Relaxed structures: GaAs

In GaAs, one As atom in 24 was replaced by Br, Sb or Bi. All runs used one cell of 48 atoms, in which the atoms and the lattice relaxed.

Br substituting for As in GaAs (P63mc), 1 in 24, relaxed in r2SCAN:
{"group": "R3", "cell": {"a": 13.937, "c": 19.84}, "sites": [["As", "3a", 0, 0, 0.2922], ["As", "3a", 0, 0, 0.9567], ["As", "9b", 0.0001, 0.1697, 0.4572], ["As", "9b", 0.0004, 0.6669, 0.7924], ["As", "9b", 0.0007, 0.4999, 0.6248], ["As", "9b", 0.0028, 0.5031, 0.9566], ["As", "9b", 0.1645, 0.4977, 0.4592], ["As", "9b", 0.1665, 0.0004, 0.1245], ["As", "9b", 0.1668, 0.8309, 0.6245], ["Br", "3a", 0, 0, 0.6258], ["Ga", "3a", 0, 0, 0.1669], ["Ga", "3a", 0, 0, 0.4864], ["Ga", "3a", 0, 0, 0.8311], ["Ga", "9b", 0.0005, 0.1656, 0.9999], ["Ga", "9b", 0.0005, 0.501, 0.1669], ["Ga", "9b", 0.0011, 0.6677, 0.001], ["Ga", "9b", 0.0012, 0.5002, 0.8322], ["Ga", "9b", 0.1442, 0.4768, 0.3383], ["Ga", "9b", 0.1664, 0.499, 0.9991], ["Ga", "9b", 0.1671, 0.3346, 0.8341]]}

Br substituting for As in GaAs (P63mc), 1 in 24, relaxed in PBEsol:
{"group": "R3", "cell": {"a": 13.912, "c": 19.792}, "sites": [["As", "3a", 0, 0, 0.1234], ["As", "3a", 0, 0, 0.4592], ["As", "9b", 0.0002, 0.17, 0.624], ["As", "9b", 0.0006, 0.667, 0.9591], ["As", "9b", 0.0008, 0.4998, 0.7915], ["As", "9b", 0.003, 0.5036, 0.1231], ["As", "9b", 0.1647, 0.4979, 0.626], ["As", "9b", 0.1664, 0.0006, 0.2912], ["As", "9b", 0.1665, 0.8307, 0.7911], ["Br", "3a", 0, 0, 0.7927], ["Ga", "3a", 0, 0, 0.3338], ["Ga", "3a", 0, 0, 0.6534], ["Ga", "3a", 0, 0, 0.9979], ["Ga", "9b", 0.0003, 0.1656, 0.1666], ["Ga", "9b", 0.0004, 0.501, 0.3335], ["Ga", "9b", 0.0013, 0.6679, 0.1677], ["Ga", "9b", 0.0014, 0.5002, 0.9987], ["Ga", "9b", 0.1455, 0.4779, 0.5046], ["Ga", "9b", 0.1662, 0.4989, 0.1659], ["Ga", "9b", 0.167, 0.3345, 0.0007]]}

Sb substituting for As in GaAs (P63mc), 1 in 24, relaxed in r2SCAN:
{"group": "R3", "cell": {"a": 13.877, "c": 19.828}, "sites": [["As", "3a", 0, 0, 0.1238], ["As", "3a", 0, 0, 0.4577], ["As", "9b", 0.0002, 0.1665, 0.2912], ["As", "9b", 0.0002, 0.501, 0.7914], ["As", "9b", 0.0005, 0.6671, 0.625], ["As", "9b", 0.0025, 0.501, 0.1241], ["As", "9b", 0.1651, 0.4983, 0.6261], ["As", "9b", 0.1655, 0.4988, 0.2896], ["As", "9b", 0.1679, 0.336, 0.792], ["Ga", "3a", 0, 0, 0.3333], ["Ga", "3a", 0, 0, 0.6601], ["Ga", "3a", 0, 0, 0.999], ["Ga", "9b", 0.0008, 0.6672, 0.5005], ["Ga", "9b", 0.0009, 0.5003, 0.3342], ["Ga", "9b", 0.0013, 0.166, 0.1666], ["Ga", "9b", 0.1579, 0.4911, 0.5024], ["Ga", "9b", 0.1667, 0.8332, 0.3329], ["Ga", "9b", 0.1668, 0.8327, 0.0005], ["Ga", "9b", 0.1669, 0.0011, 0.4989], ["Sb", "3a", 0, 0, 0.7912]]}

Sb substituting for As in GaAs (P63mc), 1 in 24, relaxed in PBEsol:
{"group": "R3", "cell": {"a": 13.856, "c": 19.788}, "sites": [["As", "3a", 0, 0, 0.1237], ["As", "3a", 0, 0, 0.4578], ["As", "9b", 0, 0.1679, 0.6229], ["As", "9b", 0.0002, 0.1665, 0.2912], ["As", "9b", 0.0002, 0.501, 0.7915], ["As", "9b", 0.0005, 0.6671, 0.625], ["As", "9b", 0.0025, 0.5011, 0.1241], ["As", "9b", 0.1651, 0.4983, 0.6262], ["As", "9b", 0.168, 0.336, 0.7921], ["Ga", "3a", 0, 0, 0.3333], ["Ga", "3a", 0, 0, 0.6599], ["Ga", "3a", 0, 0, 0.9989], ["Ga", "9b", 0.0009, 0.6673, 0.5005], ["Ga", "9b", 0.001, 0.5004, 0.3343], ["Ga", "9b", 0.0013, 0.1659, 0.1665], ["Ga", "9b", 0.1579, 0.491, 0.5024], ["Ga", "9b", 0.1668, 0.8332, 0.3328], ["Ga", "9b", 0.1668, 0.8327, 0.0005], ["Ga", "9b", 0.1669, 0.0011, 0.4988], ["Sb", "3a", 0, 0, 0.7912]]}

Bi substituting for As in GaAs (P63mc), 1 in 24, relaxed in r2SCAN:
{"group": "R3", "cell": {"a": 13.896, "c": 19.855}, "sites": [["As", "3a", 0, 0, 0.1236], ["As", "3a", 0, 0, 0.4576], ["As", "9b", 0.0002, 0.1665, 0.2911], ["As", "9b", 0.0003, 0.5013, 0.7915], ["As", "9b", 0.0007, 0.6672, 0.6251], ["As", "9b", 0.0034, 0.5014, 0.1239], ["As", "9b", 0.1645, 0.4977, 0.6267], ["As", "9b", 0.1649, 0.4982, 0.289], ["As", "9b", 0.1684, 0.337, 0.7923], ["Bi", "3a", 0, 0, 0.7909], ["Ga", "3a", 0, 0, 0.3333], ["Ga", "3a", 0, 0, 0.6572], ["Ga", "3a", 0, 0, 0.9987], ["Ga", "9b", 0.001, 0.6674, 0.5007], ["Ga", "9b", 0.0012, 0.5004, 0.3346], ["Ga", "9b", 0.0017, 0.1657, 0.1665], ["Ga", "9b", 0.1546, 0.4877, 0.5033], ["Ga", "9b", 0.1667, 0.8332, 0.3327], ["Ga", "9b", 0.1668, 0.8325, 0.0007], ["Ga", "9b", 0.167, 0.0015, 0.4984]]}

Bi substituting for As in GaAs (P63mc), 1 in 24, relaxed in PBEsol:
{"group": "R3", "cell": {"a": 13.873, "c": 19.812}, "sites": [["As", "3a", 0, 0, 0.1234], ["As", "3a", 0, 0, 0.4577], ["As", "9b", 0.0001, 0.1686, 0.6223], ["As", "9b", 0.0002, 0.1665, 0.2912], ["As", "9b", 0.0004, 0.5014, 0.7915], ["As", "9b", 0.0007, 0.6672, 0.6252], ["As", "9b", 0.0034, 0.5015, 0.1238], ["As", "9b", 0.1646, 0.4976, 0.6268], ["As", "9b", 0.1685, 0.8315, 0.7924], ["Bi", "3a", 0, 0, 0.7908], ["Ga", "3a", 0, 0, 0.3334], ["Ga", "3a", 0, 0, 0.6568], ["Ga", "3a", 0, 0, 0.9985], ["Ga", "9b", 0.0011, 0.6675, 0.5007], ["Ga", "9b", 0.0013, 0.5005, 0.3347], ["Ga", "9b", 0.0017, 0.1656, 0.1665], ["Ga", "9b", 0.1545, 0.4875, 0.5034], ["Ga", "9b", 0.1667, 0.8331, 0.3326], ["Ga", "9b", 0.1669, 0.8325, 0.0007], ["Ga", "9b", 0.1671, 0.0015, 0.4983]]}
